Relaxed structures: ZnCu2SnO4

In ZnCu2SnO4, every Sn atom was replaced by Ge or W. Each began in the structure of ZnCu2SnO4, and the atoms and the lattice relaxed within its symmetry.

ZnCu2WO4 (P4/mmm), unstable to distortion according to a learned potential, relaxed in rev-vdW-DF2 (VASP):
{"group": "P4/mmm", "cell": {"a": 3.857, "c": 5.576}, "sites": [["Cu", "2h", 0.5, 0.5, 0.2251], ["O", "4i", 0, 0.5, 0.2917], ["W", "1b", 0, 0, 0.5], ["Zn", "1a", 0, 0, 0]]}
